Relaxed structures from a DFT study of interstitial Co in GeTe (R3m)

They can include metastable forms and reference structures, such as a clean host or a free molecule. Learned potentials proposed many of the starting structures, and made any amorphous part.

A periodic cell (CoGe25Te25, charge +3, atomic moments summing to 2 μB), relaxed in r2SCAN+rVV10:
51
Lattice="0 0 -10.8076 10.4285 6.0209 -3.6025 0 -12.0418 -3.6025" pbc="T T T"
Ge 8.292 -4.797 -14.435
Ge 10.369 -1.235 -14.446
Te 2.085 -6.016 -12.991
Te 6.241 -6.009 -12.973
Te 4.184 -2.401 -12.982
Te 6.266 1.223 -12.981
Te 0.004 -9.587 -12.947
Te 8.357 -2.382 -12.929
Te 8.409 4.84 -12.769
Ge 4.073 -7.206 -10.927
Ge 6.185 -3.66 -10.93
Ge 2.023 -3.625 -10.888
Ge 4.139 -0.032 -10.872
Ge 8.305 -0.049 -10.884
Ge 6.181 3.566 -10.871
Ge 0.007 -0.003 -10.725
Te 2.078 -8.419 -9.352
Te 0.01 -4.788 -9.351
Te 4.209 -4.824 -9.365
Te 8.36 -4.803 -9.44
Te 6.265 -1.212 -9.383
Te 4.164 2.4 -9.366
Te 8.352 2.386 -9.373
Te 2.131 -1.232 -9.344
Co 8.193 -7.251 -8.199
Ge 8.325 4.801 -7.467
Ge 0.043 -9.669 -7.324
Ge 8.306 -2.461 -7.291
Ge 6.234 1.087 -7.318
Ge 10.355 1.158 -7.329
Ge 2.042 -6.046 -7.246
Ge 6.144 -5.993 -7.239
Ge 0.001 -2.475 -7.232
Ge 4.126 -2.456 -7.249
Ge 2.061 1.186 -7.243
Te 6.227 3.587 -5.888
Te 0.015 -7.221 -5.771
Te 4.202 -7.234 -5.783
Te 6.291 -3.629 -5.757
Te 4.183 -0.025 -5.752
Te 8.365 0.017 -5.765
Te 2.123 -3.618 -5.729
Te 0.026 0.013 -5.726
Ge 2.042 -8.447 -3.663
Ge 4.113 -4.834 -3.682
Ge 2.071 -1.166 -3.709
Ge 4.152 2.387 -3.712
Ge 6.217 -1.23 -3.645
Ge 8.313 2.311 -3.622
Te 0.01 -2.396 -2.221
Te 2.108 1.21 -2.172

A periodic cell (CoGe25Te25, charge +1, atomic moments summing to 1.9 μB), relaxed in r2SCAN+rVV10:
51
Lattice="0 0 -10.8076 10.4285 6.0209 -3.6025 0 -12.0418 -3.6025" pbc="T T T"
Te 8.393 -7.168 -16.454
Ge 8.301 -4.789 -14.463
Ge 10.393 -1.237 -14.49
Te 2.079 -5.988 -12.967
Te 6.246 -6.004 -12.971
Te 4.194 -2.396 -12.966
Te 6.266 1.221 -12.966
Te 0.009 -9.596 -12.923
Te 4.163 -9.635 -12.949
Te 8.366 -2.387 -12.945
Ge 4.068 -7.18 -10.95
Ge 6.183 -3.662 -10.922
Ge 2.038 -3.615 -10.875
Ge 8.3 -0.041 -10.868
Ge 6.178 3.562 -10.883
Ge 10.423 3.572 -10.856
Ge 4.132 -0.046 -10.848
Te 6.144 -8.48 -9.457
Te 2.083 -8.405 -9.362
Te 0.005 -4.777 -9.359
Te 4.182 -4.806 -9.365
Te 6.272 -1.225 -9.364
Te 8.344 2.39 -9.367
Te 0.025 -12.022 -9.339
Te 8.37 -4.81 -9.35
Te 2.11 -1.202 -9.326
Ge 0.028 -9.68 -7.3
Ge 4.145 -9.645 -7.294
Ge 2.044 -6.051 -7.256
Ge 6.172 -6.035 -7.26
Ge 8.31 -2.458 -7.266
Ge 4.13 -2.427 -7.282
Ge 6.239 1.117 -7.337
Ge 2.056 1.185 -7.27
Ge 10.352 1.171 -7.32
Ge 8.313 4.779 -7.313
Te 0.019 -7.221 -5.756
Te 4.184 -0.001 -5.755
Te 4.183 -7.225 -5.747
Te 2.111 -3.601 -5.744
Te 6.285 -3.611 -5.745
Te 8.349 0.034 -5.749
Co 8.229 4.547 -4.667
Ge 0.005 -12.032 -3.679
Ge 2.037 -8.435 -3.651
Ge 4.131 -4.838 -3.671
Ge 6.225 -1.253 -3.666
Ge 2.096 -1.136 -3.747
Ge 8.3 2.274 -3.669
Te 0.075 -2.404 -2.182
Te 2.12 1.223 -2.15

A periodic cell (CoGe25Te25, charge +1, atomic moments summing to 3.2 μB), relaxed in r2SCAN+rVV10:
51
Lattice="0 0 -10.8076 10.4285 6.0209 -3.6025 0 -12.0418 -3.6025" pbc="T T T"
Te 10.41 -3.638 -16.559
Ge 8.329 -4.809 -14.461
Ge 10.417 -1.22 -14.453
Ge 8.344 2.338 -14.423
Te 2.096 -6.03 -12.958
Te 4.181 -2.396 -12.967
Te 6.254 1.222 -12.958
Te 6.223 -6.033 -12.937
Te 8.365 -2.39 -12.931
Te 8.267 4.764 -12.642
Ge 4.183 -7.199 -10.933
Ge 2.056 -3.616 -10.89
Ge 6.193 -3.629 -10.914
Ge 8.33 -0.03 -10.866
Ge 6.213 3.585 -10.892
Ge 4.143 -0.006 -10.841
Te 4.195 -4.816 -9.358
Te 8.355 -4.812 -9.434
Te 2.061 -1.218 -9.355
Te 6.26 -1.2 -9.354
Te 2.094 -8.432 -9.333
Te 0.029 -4.805 -9.341
Te 4.121 2.371 -9.255
Te 8.321 2.381 -9.335
Co 8.348 -7.194 -8.021
Ge 8.417 4.858 -7.472
Ge 0.096 -9.635 -7.36
Ge 0.008 -2.43 -7.256
Ge 4.156 -2.421 -7.255
Ge 8.329 -2.438 -7.287
Ge 10.388 1.148 -7.311
Ge 2.148 1.234 -7.31
Ge 6.292 1.179 -7.326
Ge 2.073 -6.034 -7.244
Ge 6.189 -5.987 -7.222
Te 0.025 -7.228 -5.759
Te 4.192 -7.244 -5.755
Te 8.361 0.008 -5.755
Te 2.121 -3.614 -5.727
Te 6.285 -3.604 -5.74
Te 0.002 -0.001 -5.721
Te 4.179 -0.006 -5.729
Te 6.242 3.594 -5.737
Ge 2.125 -1.133 -3.751
Ge 4.219 2.429 -3.757
Ge 4.14 -4.825 -3.664
Ge 2.071 -8.462 -3.632
Ge 6.242 -1.214 -3.636
Te 0.006 -2.406 -2.222
Te 2.017 1.159 -2.071
Ge 0.094 0.049 -0.144

A periodic cell (CoGe25Te25, charge -1), relaxed in r2SCAN+rVV10:
51
Lattice="0 0 -10.8076 10.4285 6.0209 -3.6025 0 -12.0418 -3.6025" pbc="T T T"
Ge 10.335 -1.201 -14.516
Ge 8.326 -4.881 -14.436
Te -0.001 -9.621 -12.93
Te 2.11 -6.034 -12.937
Te 6.251 -6.017 -12.921
Te 4.177 -2.416 -12.913
Te 8.35 -2.408 -12.948
Te 6.269 1.202 -12.926
Te 8.36 4.824 -12.903
Ge 4.212 -7.262 -10.963
Ge 4.133 -0.089 -10.886
Ge 8.306 -0.001 -10.896
Ge 6.284 3.627 -10.889
Ge 2.084 -3.634 -10.821
Ge 6.213 -3.616 -10.83
Ge 10.371 3.627 -10.833
Te 4.149 2.391 -9.419
Te 2.108 -8.423 -9.307
Te 0.021 -4.824 -9.319
Te 4.206 -4.757 -9.268
Te 8.369 -4.811 -9.345
Te 2.101 -1.212 -9.331
Te 6.263 -1.181 -9.345
Te 10.425 -1.193 -9.315
Te 8.344 2.4 -9.319
Te 6.325 -8.386 -9.232
Te 10.381 5.991 -9.238
Ge 6.246 1.258 -7.36
Ge 8.446 4.869 -7.361
Ge 4.14 -2.489 -7.314
Ge 2.19 1.258 -7.282
Ge -0.001 -9.66 -7.232
Ge 2.05 -6.031 -7.226
Ge 6.215 -6.035 -7.204
Ge 8.326 -2.404 -7.218
Ge 10.407 1.161 -7.223
Co 4.326 2.495 -6.917
Te 4.172 -7.214 -5.717
Te 2.096 -3.603 -5.747
Te 6.262 -3.594 -5.714
Te 4.189 0.016 -5.7
Te 8.409 -0.005 -5.665
Ge 4.185 2.415 -3.872
Ge 1.994 -8.423 -3.674
Ge 4.147 -4.851 -3.676
Ge 2.06 -1.201 -3.632
Ge 6.231 -1.23 -3.618
Ge 8.309 2.378 -3.608
Te 0.021 -2.392 -2.132
Te 2.082 1.194 -2.121
Ge 0.018 0.006 -0.108

A periodic cell (CoGe25Te25, charge -3), relaxed in r2SCAN+rVV10:
51
Lattice="0 0 -10.8076 10.4285 6.0209 -3.6025 0 -12.0418 -3.6025" pbc="T T T"
Te 10.385 -3.595 -16.51
Ge 10.353 -1.158 -14.651
Ge 8.301 -4.845 -14.477
Ge 8.332 2.323 -14.402
Te 6.247 -6.031 -12.901
Te 6.266 1.158 -12.889
Te 2.023 -6.043 -12.848
Te 4.154 -2.442 -12.826
Te 8.292 -2.436 -12.839
Te 10.413 1.155 -12.834
Te 8.327 4.805 -12.823
Ge 6.262 -3.556 -10.957
Ge 8.343 0.009 -11.023
Ge 6.389 3.682 -10.989
Ge 4.217 -7.27 -10.942
Ge 2.141 -3.606 -10.947
Ge 4.147 -0.133 -10.878
Ge 10.387 3.587 -10.874
Ge 10.403 -3.618 -10.834
Te 2.036 -8.428 -9.257
Te 8.332 -4.808 -9.292
Te 6.202 -1.251 -9.257
Te 2.081 -1.248 -9.306
Te 4.126 2.376 -9.325
Te 8.335 2.399 -9.299
Te 4.154 -4.811 -9.195
Te 10.391 -1.205 -9.223
Te 10.401 6.004 -9.23
Ge 8.499 4.903 -7.451
Ge 4.173 -2.5 -7.446
Ge 2.126 -5.966 -7.322
Ge 8.375 -2.366 -7.348
Ge 2.228 1.285 -7.345
Ge 6.241 1.261 -7.337
Ge 6.181 -5.994 -7.203
Co 4.335 2.501 -6.644
Te 4.145 -7.199 -5.677
Te 4.144 -0.044 -5.654
Te 2.043 -3.643 -5.634
Te 6.207 -3.607 -5.634
Te 8.344 -0.018 -5.594
Te 6.379 3.68 -5.583
Ge 4.232 2.445 -4.043
Ge 0.11 -11.977 -3.868
Ge 4.184 -4.822 -3.817
Ge 1.964 -8.383 -3.666
Ge 0.057 -4.845 -3.746
Ge 6.326 -1.206 -3.728
Ge 2.067 -1.223 -3.627
Te 0.006 -2.424 -2.088
Te 2.045 1.179 -2.035

A periodic cell (CoGe25Te25, charge -2, atomic moments summing to 0.5 μB), relaxed in r2SCAN+rVV10:
51
Lattice="0 0 -10.8076 10.4285 6.0209 -3.6025 0 -12.0418 -3.6025" pbc="T T T"
Te 10.385 -3.596 -16.537
Ge 10.346 -1.142 -14.611
Ge 8.302 -4.873 -14.435
Ge 8.303 2.332 -14.375
Te 2.051 -6.042 -12.891
Te 6.241 -6.033 -12.92
Te 4.162 -2.432 -12.852
Te 8.315 -2.426 -12.884
Te 6.261 1.163 -12.919
Te 10.424 1.172 -12.863
Te 10.399 -6.036 -12.828
Te 8.318 4.799 -12.826
Ge 8.341 0.015 -10.992
Ge 6.384 3.683 -10.99
Ge 4.211 -7.28 -10.924
Ge 2.147 -3.614 -10.914
Ge 6.255 -3.561 -10.931
Ge 4.131 -0.128 -10.858
Ge 10.392 -3.627 -10.803
Ge 10.37 3.609 -10.834
Te 2.038 -8.427 -9.286
Te 8.333 -4.812 -9.333
Te 2.08 -1.244 -9.334
Te 6.222 -1.233 -9.3
Te 4.127 2.375 -9.315
Te 8.33 2.402 -9.324
Te 4.17 -4.797 -9.223
Te 10.404 -1.204 -9.25
Ge 4.228 -9.597 -7.653
Ge 4.179 -2.513 -7.405
Ge 8.508 4.905 -7.433
Ge 2.122 -5.963 -7.302
Ge 8.374 -2.354 -7.314
Ge 2.217 1.28 -7.33
Ge 6.231 1.257 -7.32
Ge 6.174 -6.021 -7.173
Co 4.324 2.494 -6.639
Te 4.145 -7.206 -5.712
Te 2.054 -3.631 -5.676
Te 6.223 -3.602 -5.663
Te 4.147 -0.041 -5.681
Te 8.358 -0.013 -5.617
Te 6.383 3.681 -5.592
Ge 4.189 -4.824 -3.785
Ge 0.047 -4.851 -3.711
Ge 6.326 -1.208 -3.705
Ge 1.959 -8.408 -3.638
Ge 2.058 -1.232 -3.599
Te 0.006 -2.422 -2.122
Te 2.043 1.175 -2.047
Ge 0.111 0.063 -0.253

A periodic cell (CoGe25Te25, charge -2, atomic moments summing to 2.1 μB), relaxed in r2SCAN+rVV10:
51
Lattice="0 0 -10.8076 10.4285 6.0209 -3.6025 0 -12.0418 -3.6025" pbc="T T T"
Te 10.408 -3.626 -16.47
Ge 10.393 -1.193 -14.551
Ge 8.368 -4.806 -14.516
Te 2.08 -6.039 -12.884
Te 6.252 -6.038 -12.891
Te 4.159 -2.44 -12.881
Te 8.334 -2.419 -12.896
Te 6.252 1.175 -12.86
Te 10.424 1.179 -12.877
Te 8.338 4.811 -12.888
Ge 4.252 -7.192 -10.982
Ge 6.337 3.654 -10.966
Ge 2.11 -3.579 -10.894
Ge 6.264 -3.594 -10.914
Ge 4.181 -0.099 -10.928
Ge 8.347 0.025 -10.917
Te 4.143 2.389 -9.489
Te 8.332 -4.832 -9.288
Te 2.067 -1.215 -9.264
Te 6.237 -1.198 -9.277
Te 10.398 -1.203 -9.279
Te 8.327 2.41 -9.289
Te 2.086 -8.466 -9.248
Te 4.168 -4.785 -9.232
Te 10.359 5.981 -9.2
Ge 6.334 1.252 -7.376
Ge 8.42 4.859 -7.395
Ge 0.012 -9.671 -7.253
Ge 2.113 -5.995 -7.293
Ge 6.219 -6.013 -7.258
Ge 0.027 -2.391 -7.31
Ge 4.161 -2.449 -7.346
Ge 8.384 -2.409 -7.294
Ge 2.119 1.22 -7.303
Co 4.254 2.454 -6.971
Te 4.146 -7.217 -5.654
Te 2.072 -3.62 -5.689
Te 6.236 -3.607 -5.677
Te 10.413 3.61 -5.686
Te 4.147 0.017 -5.644
Te 8.368 -0.022 -5.63
Te 6.253 3.608 -5.583
Ge 4.171 2.407 -3.752
Ge 2.006 -8.376 -3.723
Ge 0.018 -4.822 -3.709
Ge 4.197 -4.829 -3.711
Ge 2.06 -1.178 -3.652
Ge 6.294 -1.201 -3.691
Ge 8.335 2.366 -3.657
Te 2.045 1.18 -2.039
Ge 0.005 -0.001 -0.131

A periodic cell (CoGe25Te25, atomic moments summing to 1.1 μB), relaxed in r2SCAN+rVV10:
51
Lattice="0 0 -10.8076 10.4285 6.0209 -3.6025 0 -12.0418 -3.6025" pbc="T T T"
Ge 8.332 -4.838 -14.454
Ge 10.378 -1.217 -14.507
Te 8.373 -2.402 -12.95
Te 0.004 -9.634 -12.916
Te 2.116 -6.022 -12.927
Te 6.268 -6.019 -12.926
Te 10.398 -6.037 -12.855
Te 4.186 -2.428 -12.934
Te 6.274 1.2 -12.909
Te 8.354 4.823 -12.911
Ge 4.238 -7.204 -10.959
Ge 4.139 -0.113 -10.888
Ge 8.308 0.004 -10.867
Ge 6.302 3.636 -10.913
Ge 2.065 -3.628 -10.829
Ge 6.222 -3.615 -10.841
Ge 10.419 -3.646 -10.843
Ge 10.404 3.615 -10.849
Te 4.15 2.392 -9.512
Te 2.127 -8.441 -9.305
Te 0.026 -4.831 -9.315
Te 4.202 -4.762 -9.282
Te 8.372 -4.814 -9.337
Te 2.091 -1.206 -9.312
Te 6.272 -1.179 -9.321
Te 10.423 -1.183 -9.326
Te 8.349 2.415 -9.321
Ge 6.314 1.246 -7.353
Ge 4.14 -2.449 -7.302
Ge 2.107 1.211 -7.253
Ge 8.417 4.858 -7.338
Ge 2.053 -6.024 -7.224
Ge 6.209 -6.028 -7.215
Ge 8.322 -2.424 -7.227
Ge 10.414 1.174 -7.239
Co 4.267 2.462 -7.01
Te 4.176 -7.209 -5.704
Te 2.11 -3.594 -5.75
Te 6.261 -3.587 -5.711
Te 4.189 0.038 -5.701
Te 8.41 -0.001 -5.683
Te 6.314 3.644 -5.672
Ge 1.975 -8.406 -3.682
Ge 4.158 -4.852 -3.667
Ge 4.132 2.384 -3.693
Ge 10.392 5.995 -3.671
Ge 2.049 -1.198 -3.643
Ge 6.242 -1.232 -3.618
Ge 8.315 2.368 -3.614
Te 0.017 -2.387 -2.13
Te 2.077 1.197 -2.102

A periodic cell (CoGe25Te25, charge +2, atomic moments summing to 2.7 μB), relaxed in r2SCAN+rVV10:
51
Lattice="0 0 -10.8076 10.4285 6.0209 -3.6025 0 -12.0418 -3.6025" pbc="T T T"
Te 10.423 -3.58 -16.555
Ge 10.379 -1.232 -14.459
Ge 8.291 -4.799 -14.435
Ge 8.323 2.309 -14.427
Te 2.078 -6.023 -12.976
Te 6.235 -6.016 -12.966
Te 4.175 -2.4 -12.98
Te 6.264 1.222 -12.983
Te 8.347 -2.384 -12.935
Te 8.394 4.836 -12.786
Ge 4.085 -7.198 -10.919
Ge 6.176 -3.651 -10.929
Ge 2.035 -3.628 -10.896
Ge 8.306 -0.052 -10.873
Ge 4.139 -0.027 -10.86
Ge 6.184 3.566 -10.859
Ge 0.029 0.013 -10.765
Te 2.075 -8.424 -9.358
Te 0.01 -4.801 -9.356
Te 4.193 -4.823 -9.36
Te 8.346 -4.798 -9.443
Te 2.116 -1.231 -9.351
Te 6.252 -1.218 -9.374
Te 8.347 2.383 -9.366
Te 4.154 2.396 -9.344
Co 8.236 -7.256 -8.228
Ge 8.342 4.81 -7.466
Ge 0.046 -9.665 -7.32
Ge 8.311 -2.45 -7.294
Ge 4.13 -2.446 -7.259
Ge 6.245 1.103 -7.313
Ge 10.361 1.149 -7.321
Ge 2.071 1.192 -7.262
Ge 2.049 -6.042 -7.25
Ge 6.159 -5.988 -7.225
Ge -0.001 -2.472 -7.237
Te 6.216 3.585 -5.86
Te 0.012 -7.228 -5.768
Te 4.196 -7.239 -5.782
Te 6.282 -3.619 -5.756
Te 4.173 -0.024 -5.759
Te 8.356 0.01 -5.757
Te 2.114 -3.62 -5.732
Te 0.016 0.004 -5.739
Ge 2.048 -8.45 -3.651
Ge 4.113 -4.831 -3.673
Ge 2.075 -1.16 -3.709
Ge 6.222 -1.226 -3.652
Ge 4.171 2.397 -3.718
Te 0.013 -2.415 -2.227
Te 2.092 1.206 -2.156

A periodic cell (CoGe25Te25, charge +2, atomic moments summing to 2.7 μB), relaxed in r2SCAN+rVV10:
51
Lattice="0 0 -10.8076 10.4285 6.0209 -3.6025 0 -12.0418 -3.6025" pbc="T T T"
Te 8.299 -7.206 -16.554
Te 10.388 -3.572 -16.56
Ge 8.248 -4.798 -14.498
Ge 6.171 -8.403 -14.436
Ge 10.363 -1.183 -14.434
Ge 6.316 -1.115 -14.41
Te 2.044 -5.974 -12.968
Te 8.319 -2.396 -12.956
Te 6.214 1.259 -12.956
Te 4.137 -9.578 -12.92
Te 6.23 -5.973 -12.942
Te 10.401 -5.989 -12.946
Te 10.368 1.222 -12.913
Te 4.141 -2.386 -12.715
Ge 1.949 -10.824 -10.914
Ge 4.097 -7.248 -10.861
Ge 1.978 -3.621 -10.855
Ge 8.307 0.034 -10.866
Ge 10.328 3.667 -10.885
Ge 8.269 -7.206 -10.841
Ge 6.205 -3.626 -10.827
Ge 10.362 -3.619 -10.833
Ge 4.086 0.035 -10.827
Te 6.228 -8.405 -9.355
Te 4.124 -4.813 -9.351
Te 2.022 -1.173 -9.352
Te 2.039 -8.399 -9.349
Te 8.333 -4.798 -9.315
Te 6.233 -1.166 -9.331
Te 10.387 -1.192 -9.346
Te 8.294 2.444 -9.349
Ge 4.128 -2.375 -7.448
Ge 4.092 -9.638 -7.292
Ge 2.03 -6.059 -7.282
Ge 6.151 -6.066 -7.312
Ge 10.321 -5.989 -7.253
Ge 8.278 -2.342 -7.297
Ge 6.248 1.208 -7.306
Ge 10.406 1.25 -7.299
Te 2.042 -3.586 -5.784
Te 6.223 -3.606 -5.834
Te 4.121 0.054 -5.847
Te 10.416 3.639 -5.768
Te 2.069 -10.811 -5.739
Te 4.138 -7.195 -5.745
Te 8.27 0.009 -5.711
Co 4.184 -2.321 -4.499
Ge 2.012 -8.419 -3.638
Ge 4.111 -4.877 -3.603
Ge 1.956 -1.136 -3.618
Ge 8.279 2.422 -3.631

A periodic cell (CoGe25Te25, charge +2, atomic moments summing to 2.6 μB), relaxed in r2SCAN+rVV10:
51
Lattice="0 0 -10.8076 10.4285 6.0209 -3.6025 0 -12.0418 -3.6025" pbc="T T T"
Te 8.375 -7.202 -16.539
Ge 8.317 -4.811 -14.45
Te 4.152 -2.42 -13.156
Te 0.017 -9.639 -12.903
Te 4.196 -9.602 -12.929
Te 2.087 -6.024 -12.92
Te 6.261 -6 -12.921
Te 10.417 -6.008 -12.934
Te 8.347 -2.401 -12.904
Te 6.254 1.206 -12.9
Ge 4.243 0.191 -10.981
Ge 4.159 -7.213 -10.857
Ge 6.39 -3.652 -10.918
Ge 2.034 -3.63 -10.875
Ge 8.373 0.023 -10.876
Ge 2.059 -10.837 -10.803
Ge 0.021 -7.238 -10.844
Ge 8.295 -7.232 -10.824
Ge 10.403 -3.6 -10.847
Ge 6.258 3.603 -10.841
Ge 10.414 3.59 -10.828
Co 4.257 -2.272 -10.622
Te 2.113 -8.411 -9.329
Te 6.252 -8.404 -9.299
Te 0.022 -4.799 -9.334
Te 4.192 -4.774 -9.315
Te 8.381 -4.803 -9.308
Te 2.106 -1.198 -9.299
Te 6.34 -1.156 -9.312
Te 8.359 2.418 -9.328
Ge 2.055 -6.036 -7.224
Ge 6.253 -6.043 -7.2
Ge 4.123 -2.424 -7.172
Ge 8.323 -2.44 -7.183
Ge 6.225 1.206 -7.187
Ge 10.387 1.186 -7.24
Te 0.014 -7.212 -5.73
Te 4.175 -7.236 -5.729
Te 2.082 -3.619 -5.698
Te 6.267 -3.613 -5.688
Te 4.174 0.018 -5.683
Te 8.349 0.011 -5.699
Te 10.422 3.621 -5.707
Ge 4.15 -4.934 -3.685
Ge 1.99 -1.16 -3.692
Ge 6.301 -1.176 -3.691
Ge 8.374 2.454 -3.666
Ge 2.049 -8.45 -3.631
Ge 4.15 2.39 -3.643
Te 2.103 1.198 -2.112
Ge 0.007 0 -0.046

A periodic cell (CoGe25Te25, charge +1, atomic moments summing to 1.8 μB), relaxed in r2SCAN+rVV10:
51
Lattice="0 0 -10.8076 10.4285 6.0209 -3.6025 0 -12.0418 -3.6025" pbc="T T T"
Te 10.422 -3.614 -16.525
Ge 8.348 -4.788 -14.518
Te 6.199 -6.057 -13.175
Te 6.255 1.187 -12.963
Te 2.049 -6.028 -12.941
Te 10.413 -6.025 -12.925
Te 4.185 -2.427 -12.949
Te 8.326 -2.413 -12.929
Te 8.34 4.812 -12.921
Ge 6.324 -3.411 -11
Ge 0.011 -7.198 -10.88
Ge 4.159 -7.189 -10.882
Ge 2.065 -3.602 -10.889
Ge 4.11 -0.005 -10.868
Ge 8.316 0.018 -10.864
Ge 6.194 3.481 -10.922
Ge 10.369 3.627 -10.884
Ge 2.054 -10.831 -10.85
Co 6.369 -5.812 -10.688
Te 6.265 -8.366 -9.352
Te 0.022 -4.802 -9.368
Te 2.053 -8.439 -9.307
Te 4.199 -4.823 -9.323
Te 8.417 -4.766 -9.298
Te 2.098 -1.217 -9.327
Te 6.277 -1.159 -9.34
Te 4.147 2.386 -9.345
Te 8.33 2.432 -9.339
Ge 0.034 -9.581 -7.346
Ge 4.114 -9.635 -7.256
Ge 2.056 -6.048 -7.257
Ge 6.193 -6.027 -7.25
Ge 6.22 1.224 -7.284
Ge 8.443 4.84 -7.309
Ge 4.121 -2.398 -7.234
Ge 8.288 -2.405 -7.219
Ge 10.371 1.193 -7.246
Te 2.085 -10.827 -5.76
Te 2.059 -3.601 -5.76
Te 4.186 0.021 -5.753
Te 0.011 -7.219 -5.749
Te 4.155 -7.232 -5.73
Te 6.245 -3.598 -5.71
Te 8.318 0.031 -5.718
Ge 2.019 -8.447 -3.667
Ge 4.033 -4.785 -3.719
Ge 2.043 -1.205 -3.666
Ge 6.22 -1.225 -3.685
Ge 8.321 2.393 -3.633
Ge 10.383 5.99 -3.615
Te 0.045 -2.405 -2.11

A periodic cell (CoGe25Te25, atomic moments summing to 1 μB), relaxed in r2SCAN+rVV10:
51
Lattice="0 0 -10.8076 10.4285 6.0209 -3.6025 0 -12.0418 -3.6025" pbc="T T T"
Ge 4.172 -4.841 -14.409
Ge 8.301 -4.839 -14.426
Te 0.019 -9.663 -12.941
Te 2.072 -6.048 -12.908
Te 6.259 -6.029 -12.922
Te 4.183 -2.434 -12.928
Te 8.33 -2.429 -12.864
Te 6.28 1.186 -12.932
Te 8.351 4.817 -12.916
Te 10.309 1.268 -12.835
Ge 6.403 -3.55 -10.966
Ge 8.347 -0.018 -10.856
Ge 4.145 -0.04 -10.807
Ge 6.246 3.57 -10.837
Ge 10.422 3.579 -10.833
Ge 0.095 -7.196 -10.728
Ge 4.086 -7.201 -10.744
Ge 2.088 -3.747 -10.737
Co 2.056 -6.039 -9.47
Te 2.109 -8.586 -9.251
Te 4.287 -4.78 -9.295
Te 8.361 -4.834 -9.31
Te 2.097 -1.211 -9.279
Te 6.26 -1.214 -9.306
Te 4.177 2.376 -9.344
Te 8.351 2.393 -9.311
Ge 0.008 -9.655 -7.256
Ge 6.284 -6.051 -7.268
Ge 4.183 -2.406 -7.272
Ge 2.066 1.062 -7.317
Ge 10.391 1.198 -7.254
Ge 8.322 -2.441 -7.219
Ge 6.263 1.16 -7.238
Ge 8.319 4.781 -7.207
Ge 2.101 -6.034 -7.134
Te 0.034 -7.226 -5.728
Te 4.191 -7.24 -5.737
Te 2.104 -3.622 -5.733
Te 6.282 -3.619 -5.708
Te 0.014 0.002 -5.727
Te 4.192 -0.027 -5.719
Te 8.351 0.003 -5.738
Te 6.279 3.593 -5.676
Te 10.424 3.602 -5.74
Ge 8.236 2.424 -3.708
Ge 2.075 -8.497 -3.645
Ge 6.23 -1.26 -3.624
Ge 2.062 -1.223 -3.633
Ge 4.154 2.381 -3.626
Ge 10.412 6.005 -3.628
Te 2.09 1.189 -2.103

A periodic cell (CoGe25Te25, atomic moments summing to 1.1 μB), relaxed in r2SCAN+rVV10:
51
Lattice="0 0 -10.8076 10.4285 6.0209 -3.6025 0 -12.0418 -3.6025" pbc="T T T"
Ge 8.303 -4.83 -14.467
Ge 6.217 -8.432 -14.443
Ge 10.399 -1.201 -14.447
Te 0.051 -9.653 -12.958
Te 2.106 -6.017 -12.95
Te 6.243 -5.989 -12.964
Te 8.369 -2.401 -12.954
Te 8.381 4.811 -12.952
Te 10.416 -6.011 -12.948
Te 4.176 -2.395 -12.901
Te 6.288 1.204 -12.906
Co 1.693 -1.218 -11.973
Ge 8.251 -7.202 -10.914
Ge 10.399 -3.667 -10.881
Ge 2.026 -3.51 -10.923
Ge 8.347 -0.014 -10.869
Ge 10.352 3.586 -10.902
Ge 2.051 -10.819 -10.831
Ge 4.151 -7.241 -10.848
Ge 6.212 -3.625 -10.813
Ge 4.186 -0.01 -10.85
Te 2.115 -8.425 -9.325
Te 0.007 -4.794 -9.34
Te 4.241 -4.815 -9.286
Te 8.395 -4.843 -9.324
Te 2.184 -1.177 -9.298
Te 6.328 -1.214 -9.307
Te 4.215 2.433 -9.301
Te 8.359 2.407 -9.35
Ge 2.053 -6.031 -7.251
Ge 6.165 -6.001 -7.309
Ge 10.326 -6.018 -7.256
Ge 4.171 -2.447 -7.253
Ge 8.308 -2.425 -7.26
Ge 10.418 1.084 -7.313
Ge 6.212 1.177 -7.259
Te 2.094 -3.636 -5.757
Te 10.263 3.49 -5.813
Te 2.141 -10.787 -5.724
Te 0.033 -7.26 -5.735
Te 4.196 -7.214 -5.744
Te 6.274 -3.607 -5.737
Te 4.203 0.012 -5.718
Te 8.357 -0.033 -5.723
Te 6.259 3.608 -5.738
Ge 2.079 -8.438 -3.662
Ge 4.093 -4.832 -3.69
Ge 6.238 -1.158 -3.655
Ge 4.226 2.377 -3.688
Ge 8.332 2.387 -3.653
Ge 2.008 -1.195 -3.632

A periodic cell (CoGe25Te25, atomic moments summing to 2.3 μB), relaxed in r2SCAN+rVV10:
51
Lattice="0 0 -10.8076 10.4285 6.0209 -3.6025 0 -12.0418 -3.6025" pbc="T T T"
Ge 8.301 -4.829 -14.429
Te 0.013 -9.652 -12.925
Te 2.109 -6.028 -12.882
Te 6.248 -6.029 -12.913
Te 4.18 -2.447 -12.916
Te 8.352 -2.42 -12.857
Te 6.278 1.183 -12.93
Te 8.35 4.818 -12.903
Te 10.263 1.228 -12.807
Ge 6.425 -3.539 -10.996
Ge 0.091 -7.194 -10.905
Ge 10.427 -3.627 -10.855
Ge 8.343 -0.027 -10.855
Ge 4.114 -7.161 -10.839
Ge 2.137 -3.737 -10.836
Ge 4.146 -0.05 -10.802
Ge 6.26 3.575 -10.829
Ge 10.412 3.576 -10.815
Co 2.04 -6.054 -9.497
Te 4.3 -4.769 -9.29
Te 8.347 -4.829 -9.275
Te 2.098 -1.236 -9.295
Te 6.259 -1.228 -9.273
Te 10.424 -1.225 -9.274
Te 4.185 2.386 -9.319
Te 8.355 2.39 -9.29
Te 2.046 -8.608 -9.218
Ge 6.283 -6.037 -7.266
Ge 4.192 -2.416 -7.27
Ge 8.32 -2.444 -7.281
Ge 2.065 1.067 -7.319
Ge 6.256 1.155 -7.232
Ge 10.41 1.201 -7.233
Ge 8.309 4.787 -7.196
Ge 2.082 -6.045 -7.095
Te 4.187 -7.238 -5.711
Te 2.104 -3.625 -5.71
Te 6.253 -3.636 -5.667
Te 0.011 -0.001 -5.721
Te 4.191 -0.028 -5.703
Te 8.354 -0.008 -5.719
Te 6.255 3.604 -5.692
Ge 4.228 -4.811 -3.725
Ge 8.236 2.425 -3.715
Ge 2.088 -8.478 -3.631
Ge 6.242 -1.267 -3.625
Ge 2.074 -1.219 -3.62
Ge 4.147 2.375 -3.614
Ge 10.407 6.006 -3.626
Te 0.007 -2.418 -2.111
Te 2.093 1.193 -2.086
